Relaxed structures: Mg3TiRh4

In Mg3TiRh4, one Rh atom in 16 was replaced by Cu or Pd. All runs used one cell of 32 atoms, in which the atoms and the lattice relaxed.

Mg3TiRh4 (P4/mmm), relaxed in r2SCAN+D3(BJ):
{"group": "P4/mmm", "cell": {"a": 4.315, "c": 6.148}, "sites": [["Mg", "1a", 0, 0, 0], ["Mg", "1b", 0, 0, 0.5], ["Mg", "1c", 0.5, 0.5, 0], ["Rh", "4i", 0, 0.5, 0.2564], ["Ti", "1d", 0.5, 0.5, 0.5]]}

Mg3TiRh4 (P4/mmm), relaxed in HSE06:
{"group": "P4/mmm", "cell": {"a": 4.331, "c": 6.175}, "sites": [["Mg", "1a", 0, 0, 0], ["Mg", "1b", 0, 0, 0.5], ["Mg", "1c", 0.5, 0.5, 0], ["Rh", "4i", 0, 0.5, 0.2579], ["Ti", "1d", 0.5, 0.5, 0.5]]}

Mg3TiRh4 (P4/mmm), relaxed in HSE12s:
{"group": "P4/mmm", "cell": {"a": 4.318, "c": 6.156}, "sites": [["Mg", "1a", 0, 0, 0], ["Mg", "1b", 0, 0, 0.5], ["Mg", "1c", 0.5, 0.5, 0], ["Rh", "4i", 0, 0.5, 0.2582], ["Ti", "1d", 0.5, 0.5, 0.5]]}

Cu substituting for Rh in Mg3TiRh4 (P4/mmm), 1 in 16, relaxed in r2SCAN:
32
Lattice="0 8.6706 0 -8.7007 0 0 4.3503 4.3353 6.1917" pbc="T T T"
Mg -6.516 6.503 0.009
Mg -2.184 6.503 0.009
Rh -4.35 2.168 1.59
Cu 0 2.168 1.575
Rh -6.538 4.308 1.593
Rh -2.163 4.308 1.593
Rh -4.35 6.503 1.596
Rh 0 6.503 1.593
Rh -6.538 8.698 1.593
Rh -2.163 8.698 1.593
Mg -4.35 4.347 3.092
Mg 0 4.334 3.094
Ti -2.164 6.503 3.101
Ti 2.164 6.503 3.101
Mg -4.35 8.659 3.092
Mg 0 8.672 3.094
Ti -6.462 10.838 3.133
Ti -2.239 10.838 3.133
Rh -2.175 4.337 4.598
Rh 2.175 4.337 4.598
Rh -4.35 6.503 4.613
Rh 0 6.503 4.595
Rh -2.175 8.669 4.598
Rh 2.175 8.669 4.598
Rh -4.35 10.838 4.601
Rh 0 10.838 4.554
Mg 0 4.333 6.188
Mg -2.165 6.503 6.186
Mg 2.165 6.503 6.186
Mg -4.35 8.686 6.181
Mg 0 8.673 6.188
Mg -4.35 12.991 6.181

Cu substituting for Rh in Mg3TiRh4 (P4/mmm), 1 in 16, relaxed in PBEsol:
32
Lattice="0 8.6351 0 -8.6649 0 0 4.3325 4.3175 6.1765" pbc="T T T"
Mg -6.489 6.476 0.009
Mg -2.176 6.476 0.009
Rh -4.332 2.159 1.588
Cu 0 2.159 1.579
Rh -6.508 4.292 1.593
Rh -2.157 4.292 1.593
Rh -4.332 6.476 1.596
Rh 0 6.476 1.591
Rh -6.508 8.661 1.593
Rh -2.157 8.661 1.593
Mg -4.332 4.327 3.085
Mg 0 4.315 3.084
Ti -2.155 6.476 3.093
Ti 2.155 6.476 3.093
Mg -4.332 8.625 3.085
Mg 0 8.638 3.084
Ti -6.434 10.794 3.126
Ti -2.231 10.794 3.126
Rh 0 10.794 4.541
Rh -2.166 4.318 4.583
Rh 2.166 4.318 4.583
Rh -4.332 6.476 4.594
Rh 0 6.476 4.58
Rh -2.166 8.634 4.583
Rh 2.166 8.634 4.583
Rh -4.332 10.794 4.589
Mg 0 4.315 6.172
Mg -2.159 6.476 6.172
Mg 2.159 6.476 6.172
Mg -4.332 8.647 6.168
Mg 0 8.638 6.172
Mg -4.332 12.941 6.168

Cu substituting for Rh in Mg3TiRh4 (P4/mmm), 1 in 16, relaxed in r2SCAN+D3(BJ):
32
Lattice="0 8.6165 0 -8.6459 0 0 4.3229 4.3083 6.146" pbc="T T T"
Mg -6.475 6.462 0.008
Mg -2.171 6.462 0.008
Rh -4.323 2.154 1.573
Cu 0 2.154 1.558
Rh -6.497 4.281 1.576
Rh -2.149 4.281 1.576
Rh -4.323 6.462 1.579
Rh 0 6.462 1.576
Rh -6.497 8.644 1.576
Rh -2.149 8.644 1.576
Mg -4.323 4.319 3.069
Mg 0 4.305 3.07
Ti -2.152 6.462 3.078
Ti 2.152 6.462 3.078
Mg -4.323 8.606 3.069
Mg 0 8.619 3.07
Ti -6.426 10.771 3.107
Ti -2.22 10.771 3.107
Rh 0 10.771 4.526
Rh -2.161 4.31 4.57
Rh 2.161 4.31 4.57
Rh -4.323 6.462 4.585
Rh 0 6.462 4.567
Rh -2.161 8.615 4.57
Rh 2.161 8.615 4.57
Rh -4.323 10.771 4.573
Mg 0 4.305 6.143
Mg -2.154 6.462 6.141
Mg 2.154 6.462 6.141
Mg -4.323 8.629 6.137
Mg 0 8.62 6.143
Mg -4.323 12.912 6.137

Cu substituting for Rh in Mg3TiRh4 (P4/mmm), 1 in 16, relaxed in HSE06:
32
Lattice="0 8.6516 0 -8.6864 0 0 4.3432 4.3258 6.1791" pbc="T T T"
Mg -6.505 6.489 0.011
Mg -2.181 6.489 0.011
Rh -4.343 2.163 1.595
Cu 0 2.163 1.563
Rh -6.527 4.297 1.596
Rh -2.159 4.297 1.596
Rh -4.343 6.489 1.596
Rh 0 6.489 1.595
Rh -6.527 8.681 1.596
Rh -2.159 8.681 1.596
Mg -4.343 4.341 3.086
Mg 0 4.327 3.092
Ti -2.16 6.489 3.095
Ti 2.16 6.489 3.095
Mg -4.343 8.637 3.086
Mg 0 8.65 3.092
Ti -6.438 10.814 3.135
Ti -2.248 10.814 3.135
Rh 0 10.814 4.541
Rh -2.171 4.326 4.584
Rh 2.171 4.326 4.584
Rh -4.343 6.489 4.602
Rh 0 6.489 4.579
Rh -2.171 8.652 4.584
Rh 2.171 8.652 4.584
Rh -4.343 10.814 4.586
Mg 0 4.324 6.175
Mg -2.151 6.489 6.168
Mg 2.151 6.489 6.168
Mg -4.343 8.676 6.163
Mg 0 8.653 6.175
Mg -4.343 12.952 6.163

Cu substituting for Rh in Mg3TiRh4 (P4/mmm), 1 in 16, relaxed in HSE12s:
32
Lattice="0 8.6263 0 -8.6637 0 0 4.3319 4.3131 6.1631" pbc="T T T"
Mg -6.488 6.47 0.011
Mg -2.176 6.47 0.011
Rh -4.332 2.157 1.594
Cu 0 2.157 1.555
Rh -6.509 4.285 1.594
Rh -2.155 4.285 1.594
Rh -4.332 6.47 1.594
Rh 0 6.47 1.593
Rh -6.509 8.655 1.594
Rh -2.155 8.655 1.594
Mg -4.332 4.328 3.078
Mg 0 4.315 3.085
Ti -2.156 6.47 3.086
Ti 2.156 6.47 3.086
Mg -4.332 8.611 3.078
Mg 0 8.624 3.085
Ti -6.421 10.783 3.127
Ti -2.243 10.783 3.127
Rh 0 10.783 4.529
Rh -2.166 4.313 4.571
Rh 2.166 4.313 4.571
Rh -4.332 6.47 4.588
Rh 0 6.47 4.566
Rh -2.166 8.626 4.571
Rh 2.166 8.626 4.571
Rh -4.332 10.783 4.573
Mg -4.332 8.654 6.145
Mg -4.332 12.912 6.145
Mg 0 4.311 6.159
Mg -2.143 6.47 6.151
Mg 2.143 6.47 6.151
Mg 0 8.628 6.159

Pd substituting for Rh in Mg3TiRh4 (P4/mmm), 1 in 16, relaxed in r2SCAN:
32
Lattice="0 8.6788 0 -8.708 0 0 4.354 4.3394 6.1996" pbc="T T T"
Mg -6.522 6.509 0.009
Mg -2.186 6.509 0.009
Rh -4.354 2.17 1.598
Pd 0 2.17 1.558
Rh -6.531 4.331 1.596
Rh -2.177 4.331 1.596
Rh -4.354 6.509 1.6
Rh 0 6.509 1.596
Rh -6.531 8.687 1.596
Rh -2.177 8.687 1.596
Mg -4.354 4.349 3.098
Mg 0 4.34 3.101
Ti -2.173 6.509 3.1
Ti 2.173 6.509 3.1
Mg -4.354 8.669 3.098
Mg 0 8.678 3.101
Ti -6.474 10.848 3.135
Ti -2.234 10.848 3.135
Rh -2.177 4.336 4.603
Rh 2.177 4.336 4.603
Rh -4.354 6.509 4.608
Rh 0 6.509 4.6
Rh -2.177 8.682 4.603
Rh 2.177 8.682 4.603
Rh -4.354 10.848 4.609
Rh 0 10.848 4.586
Mg -2.161 6.509 6.191
Mg 2.161 6.509 6.191
Mg -4.354 8.694 6.189
Mg 0 8.682 6.197
Mg -4.354 13.003 6.189
Mg 0 13.015 6.197

Pd substituting for Rh in Mg3TiRh4 (P4/mmm), 1 in 16, relaxed in PBEsol:
32
Lattice="0 8.6434 0 -8.6719 0 0 4.3359 4.3217 6.1833" pbc="T T T"
Mg -6.494 6.483 0.009
Mg -2.177 6.483 0.009
Rh -4.336 2.161 1.597
Pd 0 2.161 1.558
Rh -6.504 4.313 1.596
Rh -2.168 4.313 1.596
Rh -4.336 6.483 1.6
Rh 0 6.483 1.595
Rh -6.504 8.652 1.596
Rh -2.168 8.652 1.596
Mg -4.336 4.331 3.091
Mg 0 4.321 3.091
Ti -2.164 6.483 3.091
Ti 2.164 6.483 3.091
Mg -4.336 8.634 3.091
Mg 0 8.644 3.091
Ti -6.448 10.804 3.127
Ti -2.224 10.804 3.127
Rh -2.167 4.319 4.587
Rh 2.167 4.319 4.587
Rh -4.336 6.483 4.592
Rh 0 6.483 4.583
Rh -2.167 8.647 4.587
Rh 2.167 8.647 4.587
Rh -4.336 10.804 4.595
Rh 0 10.804 4.57
Mg -2.153 6.483 6.175
Mg 2.153 6.483 6.175
Mg 0 8.647 6.181
Mg -4.336 8.658 6.174
Mg -4.336 12.951 6.174
Mg 0 12.962 6.181

Pd substituting for Rh in Mg3TiRh4 (P4/mmm), 1 in 16, relaxed in r2SCAN+D3(BJ):
32
Lattice="0 8.6252 0 -8.6529 0 0 4.3265 4.3126 6.1546" pbc="T T T"
Mg -6.48 6.469 0.009
Mg -2.173 6.469 0.009
Pd 0 2.156 1.543
Rh -4.326 2.156 1.581
Rh -6.49 4.304 1.579
Rh -2.163 4.304 1.579
Rh -4.326 6.469 1.583
Rh 0 6.469 1.579
Rh -6.49 8.634 1.579
Rh -2.163 8.634 1.579
Mg -4.326 4.322 3.076
Mg 0 4.313 3.078
Ti -2.161 6.469 3.077
Ti 2.161 6.469 3.077
Mg -4.326 8.616 3.076
Mg 0 8.625 3.078
Ti -6.437 10.782 3.111
Ti -2.216 10.782 3.111
Rh -2.163 4.31 4.575
Rh 2.163 4.31 4.575
Rh -4.326 6.469 4.579
Rh 0 6.469 4.572
Rh -2.163 8.628 4.575
Rh 2.163 8.628 4.575
Rh -4.326 10.782 4.581
Rh 0 10.782 4.558
Mg -2.148 6.469 6.146
Mg 2.148 6.469 6.146
Mg -4.326 8.64 6.145
Mg -4.326 12.924 6.145
Mg 0 8.629 6.153
Mg 0 12.934 6.153

Pd substituting for Rh in Mg3TiRh4 (P4/mmm), 1 in 16, relaxed in HSE06:
32
Lattice="0 8.6552 0 -8.6867 0 0 4.3434 4.3276 6.1872" pbc="T T T"
Mg -6.505 6.491 0.009
Mg -2.182 6.491 0.009
Rh -4.343 2.164 1.601
Pd 0 2.164 1.556
Rh -6.515 4.32 1.598
Rh -2.171 4.32 1.598
Rh -4.343 6.491 1.6
Rh 0 6.491 1.597
Rh -6.515 8.663 1.598
Rh -2.171 8.663 1.598
Mg -4.343 4.339 3.092
Mg 0 4.329 3.096
Ti -2.168 6.491 3.093
Ti 2.168 6.491 3.093
Mg -4.343 8.644 3.092
Mg 0 8.654 3.096
Ti -6.452 10.819 3.133
Ti -2.234 10.819 3.133
Rh -2.172 4.324 4.589
Rh 2.172 4.324 4.589
Rh -4.343 6.491 4.594
Rh 0 6.491 4.586
Rh -2.172 8.659 4.589
Rh 2.172 8.659 4.589
Rh -4.343 10.819 4.595
Rh 0 10.819 4.573
Mg -2.153 6.491 6.177
Mg 2.153 6.491 6.177
Mg -4.343 8.674 6.175
Mg 0 8.658 6.185
Mg -4.343 12.964 6.175
Mg 0 12.98 6.185

Pd substituting for Rh in Mg3TiRh4 (P4/mmm), 1 in 16, relaxed in HSE12s:
32
Lattice="0 8.6303 0 -8.6628 0 0 4.3314 4.3152 6.1692" pbc="T T T"
Mg -6.487 6.473 0.009
Mg -2.176 6.473 0.009
Rh -4.331 2.158 1.599
Pd 0 2.158 1.552
Rh -6.497 4.308 1.595
Rh -2.166 4.308 1.595
Rh -4.331 6.473 1.596
Rh 0 6.473 1.594
Rh -6.497 8.638 1.595
Rh -2.166 8.638 1.595
Mg -4.331 4.327 3.083
Mg 0 4.317 3.088
Ti -2.163 6.473 3.083
Ti 2.163 6.473 3.083
Mg -4.331 8.619 3.083
Mg 0 8.628 3.088
Ti -6.435 10.788 3.124
Ti -2.228 10.788 3.124
Rh -2.166 4.311 4.575
Rh 2.166 4.311 4.575
Rh -4.331 6.473 4.578
Rh 0 6.473 4.572
Rh -2.166 8.634 4.575
Rh 2.166 8.634 4.575
Rh -4.331 10.788 4.581
Rh 0 10.788 4.559
Mg -2.146 6.473 6.158
Mg 2.146 6.473 6.158
Mg -4.331 8.65 6.157
Mg 0 8.633 6.167
Mg -4.331 12.926 6.157
Mg 0 12.943 6.167
